Trigonal Ga3Al3As3SbP2 from first principles

This crystal was built from GaAlAsSb (P3m1; itself made from GaSb by substitution) by replacing 66.7% of the Sb by P in an ordered pattern.

How was it computed?
The geometry is from r2SCAN (VASP, 450 eV cutoff) under symmetry constraints. Single-point runs followed with the hybrid PBEsol0 (VASP). Values from PBEsol (VASP) follow a separate relaxation.

Computing times, on virtual CPUs of a shared Intel Xeon server
Method | k-points | One run
r2SCAN (VASP) | 4×4×4 | 3 min on 1 CPU
PBEsol (VASP) | 4×4×4 | 88 s on 1 CPU
PBEsol0 (VASP) | 2×2×2 | 4.8 min on 1 CPU
One run is the wall time to compute the 12-atom cell from scratch, at fixed geometry with those k-points, plus any analysis of its bands, orbitals and charges, which differs between methods.

The PBEsol0 k-mesh misses a band edge, which was reached by a step of 0.12 eV along the r2SCAN bands. The formation energy's elemental references include orthorhombic P.

Where are the atoms?
The crystal is trigonal (P31m). Its primitive cell in extended XYZ format, in Å:
12
Lattice="0 0 6.5911 0 6.9297 0 -6.0013 -3.4648 0" pbc="T T T"
Al 0 0 3.376
Al -4.001 0 3.376
Al -2 3.465 3.109
Ga -4.16 -2.218 0.009
Ga -2 0.971 0.009
Ga -5.842 1.247 0.009
As -4.05 -2.281 2.472
As -2 1.098 2.472
As -5.952 1.184 2.472
P 0 0 5.771
P -4.001 0 5.771
Sb -2 3.465 5.752

What does the calculation predict?
Method | Band gap (eV) | Formation energy (eV/atom) | Volume per atom (Å³) | Bulk modulus (GPa)
r2SCAN | 1.48 | −0.499 | 22.84 | n/a
PBEsol0 | 2.53 | n/a | n/a | n/a
PBEsol | 1.10 | −0.349 | 22.75 | 72

In r2SCAN the valence edge is mainly As p and P p.

What is known of its stability?
At 0 K, r2SCAN finds no imaginary vibration at the zone centre. Its r2SCAN energy of mixing from GaAlAsSb and GaAlAsP in the P3m1 structure is −4 meV/atom.